Relaxed structures: SrRuRhP2

In SrRuRhP2, every Sr atom was replaced by Ca, Ba or La. Each began in the structure of SrRuRhP2, and the atoms and the lattice relaxed within its symmetry.

SrRuRhP2 (I-4m2), relaxed in LAK (VASP):
{"group": "I-4m2", "cell": {"a": 4.009, "c": 11.962}, "sites": [["P", "4e", 0, 0, 0.3523], ["Rh", "2c", 0, 0.5, 0.25], ["Ru", "2d", 0, 0.5, 0.75], ["Sr", "2a", 0, 0, 0]]}

SrRuRhP2 (I-4m2), relaxed in r2SCAN-L (VASP):
{"group": "I-4m2", "cell": {"a": 3.981, "c": 11.798}, "sites": [["P", "4e", 0, 0, 0.3544], ["Rh", "2c", 0, 0.5, 0.25], ["Ru", "2d", 0, 0.5, 0.75], ["Sr", "2a", 0, 0, 0]]}

SrRuRhP2 (I-4m2), relaxed in HSE03 (our DFT code):
{"group": "I-4m2", "cell": {"a": 3.954, "c": 11.716}, "sites": [["P", "4e", 0, 0, 0.3525], ["Rh", "2c", 0, 0.5, 0.25], ["Ru", "2d", 0, 0.5, 0.75], ["Sr", "2a", 0, 0, 0]]}

SrRuRhP2 (I-4m2), relaxed in HSE06 (our DFT code):
{"group": "I-4m2", "cell": {"a": 3.951, "c": 11.719}, "sites": [["P", "4e", 0, 0, 0.3523], ["Rh", "2c", 0, 0.5, 0.25], ["Ru", "2d", 0, 0.5, 0.75], ["Sr", "2a", 0, 0, 0]]}

SrRuRhP2 (I-4m2), relaxed in AM05 (SIESTA):
{"group": "I-4m2", "cell": {"a": 3.95, "c": 11.516}, "sites": [["P", "4e", 0, 0, 0.3566], ["Rh", "2c", 0, 0.5, 0.25], ["Ru", "2d", 0, 0.5, 0.75], ["Sr", "2a", 0, 0, 0]]}

CaRuRhP2 (I-4m2), relaxed in PBEsol (our DFT code):
{"group": "I-4m2", "cell": {"a": 3.984, "c": 9.727}, "sites": [["Ca", "2a", 0, 0, 0], ["P", "4e", 0, 0, 0.3768], ["Rh", "2c", 0, 0.5, 0.25], ["Ru", "2d", 0, 0.5, 0.75]]}

CaRuRhP2 (I-4m2), relaxed in LAK (VASP):
{"group": "I-4m2", "cell": {"a": 4.052, "c": 9.801}, "sites": [["Ca", "2a", 0, 0, 0], ["P", "4e", 0, 0, 0.3775], ["Rh", "2c", 0, 0.5, 0.25], ["Ru", "2d", 0, 0.5, 0.75]]}

CaRuRhP2 (I-4m2), relaxed in r2SCAN-L (VASP):
{"group": "I-4m2", "cell": {"a": 4.02, "c": 9.908}, "sites": [["Ca", "2a", 0, 0, 0], ["P", "4e", 0, 0, 0.3759], ["Rh", "2c", 0, 0.5, 0.25], ["Ru", "2d", 0, 0.5, 0.75]]}

CaRuRhP2 (I-4m2), relaxed in HSE03 (our DFT code):
{"group": "I-4m2", "cell": {"a": 3.995, "c": 9.754}, "sites": [["Ca", "2a", 0, 0, 0], ["P", "4e", 0, 0, 0.3758], ["Rh", "2c", 0, 0.5, 0.25], ["Ru", "2d", 0, 0.5, 0.75]]}

CaRuRhP2 (I-4m2), relaxed in HSE06 (our DFT code):
{"group": "I-4m2", "cell": {"a": 3.993, "c": 9.737}, "sites": [["Ca", "2a", 0, 0, 0], ["P", "4e", 0, 0, 0.3759], ["Rh", "2c", 0, 0.5, 0.25], ["Ru", "2d", 0, 0.5, 0.75]]}

BaRuRhP2 (I-4m2), relaxed in LAK (VASP):
{"group": "I-4m2", "cell": {"a": 4.031, "c": 12.739}, "sites": [["Ba", "2a", 0, 0, 0], ["P", "4e", 0, 0, 0.345], ["Rh", "2c", 0, 0.5, 0.25], ["Ru", "2d", 0, 0.5, 0.75]]}

BaRuRhP2 (I-4m2), relaxed in r2SCAN-L (VASP):
{"group": "I-4m2", "cell": {"a": 3.996, "c": 12.544}, "sites": [["Ba", "2a", 0, 0, 0], ["P", "4e", 0, 0, 0.3472], ["Rh", "2c", 0, 0.5, 0.25], ["Ru", "2d", 0, 0.5, 0.75]]}

BaRuRhP2 (I-4m2), relaxed in HSE03 (our DFT code):
{"group": "I-4m2", "cell": {"a": 3.964, "c": 12.527}, "sites": [["Ba", "2a", 0, 0, 0], ["P", "4e", 0, 0, 0.345], ["Rh", "2c", 0, 0.5, 0.25], ["Ru", "2d", 0, 0.5, 0.75]]}

BaRuRhP2 (I-4m2), relaxed in AM05 (SIESTA):
{"group": "I-4m2", "cell": {"a": 3.959, "c": 12.374}, "sites": [["Ba", "2a", 0, 0, 0], ["P", "4e", 0, 0, 0.3483], ["Rh", "2c", 0, 0.5, 0.25], ["Ru", "2d", 0, 0.5, 0.75]]}

LaRuRhP2 (I-4m2), relaxed in PBEsol (our DFT code):
{"group": "I-4m2", "cell": {"a": 3.934, "c": 11.138}, "sites": [["La", "2a", 0, 0, 0], ["P", "4e", 0, 0, 0.3613], ["Rh", "2c", 0, 0.5, 0.25], ["Ru", "2d", 0, 0.5, 0.75]]}

LaRuRhP2 (I-4m2), relaxed in LAK (VASP):
{"group": "I-4m2", "cell": {"a": 3.99, "c": 11.644}, "sites": [["La", "2a", 0, 0, 0], ["P", "4e", 0, 0, 0.357], ["Rh", "2c", 0, 0.5, 0.25], ["Ru", "2d", 0, 0.5, 0.75]]}

LaRuRhP2 (I-4m2), relaxed in r2SCAN-L (VASP):
{"group": "I-4m2", "cell": {"a": 3.964, "c": 11.461}, "sites": [["La", "2a", 0, 0, 0], ["P", "4e", 0, 0, 0.3592], ["Rh", "2c", 0, 0.5, 0.25], ["Ru", "2d", 0, 0.5, 0.75]]}

LaRuRhP2 (I-4m2), relaxed in HSE03 (our DFT code):
{"group": "I-4m2", "cell": {"a": 3.936, "c": 11.346}, "sites": [["La", "2a", 0, 0, 0], ["P", "4e", 0, 0, 0.358], ["Rh", "2c", 0, 0.5, 0.25], ["Ru", "2d", 0, 0.5, 0.75]]}

LaRuRhP2 (I-4m2), relaxed in HSE06 (our DFT code):
{"group": "I-4m2", "cell": {"a": 3.934, "c": 11.328}, "sites": [["La", "2a", 0, 0, 0], ["P", "4e", 0, 0, 0.358], ["Rh", "2c", 0, 0.5, 0.25], ["Ru", "2d", 0, 0.5, 0.75]]}

CaRuRhP2 (I-4m2), held on the lattice of SrRuRhP2, relaxed in r2SCAN (our DFT code):
{"group": "I-4m2", "cell": {"a": 3.964, "c": 11.819}, "sites": [["Ca", "2a", 0, 0, 0], ["P", "4e", 0, 0, 0.3545], ["Rh", "2c", 0, 0.5, 0.25], ["Ru", "2d", 0, 0.5, 0.75]]}

CaRuRhP2 (I-4m2), held on the lattice of SrRuRhP2, relaxed in PBEsol (our DFT code):
{"group": "I-4m2", "cell": {"a": 3.948, "c": 11.515}, "sites": [["Ca", "2a", 0, 0, 0], ["P", "4e", 0, 0, 0.3576], ["Rh", "2c", 0, 0.5, 0.25], ["Ru", "2d", 0, 0.5, 0.75]]}

CaRuRhP2 (I-4m2), held on the lattice of SrRuRhP2, relaxed in LAK (VASP):
{"group": "I-4m2", "cell": {"a": 4.009, "c": 11.963}, "sites": [["Ca", "2a", 0, 0, 0], ["P", "4e", 0, 0, 0.3539], ["Rh", "2c", 0, 0.5, 0.25], ["Ru", "2d", 0, 0.5, 0.75]]}

CaRuRhP2 (I-4m2), held on the lattice of SrRuRhP2, relaxed in r2SCAN-L (VASP):
{"group": "I-4m2", "cell": {"a": 3.981, "c": 11.796}, "sites": [["Ca", "2a", 0, 0, 0], ["P", "4e", 0, 0, 0.3561], ["Rh", "2c", 0, 0.5, 0.25], ["Ru", "2d", 0, 0.5, 0.75]]}

CaRuRhP2 (I-4m2), held on the lattice of SrRuRhP2, relaxed in HSE03 (our DFT code):
{"group": "I-4m2", "cell": {"a": 3.954, "c": 11.719}, "sites": [["Ca", "2a", 0, 0, 0], ["P", "4e", 0, 0, 0.3541], ["Rh", "2c", 0, 0.5, 0.25], ["Ru", "2d", 0, 0.5, 0.75]]}

CaRuRhP2 (I-4m2), held on the lattice of SrRuRhP2, relaxed in HSE06 (our DFT code):
{"group": "I-4m2", "cell": {"a": 3.951, "c": 11.719}, "sites": [["Ca", "2a", 0, 0, 0], ["P", "4e", 0, 0, 0.354], ["Rh", "2c", 0, 0.5, 0.25], ["Ru", "2d", 0, 0.5, 0.75]]}
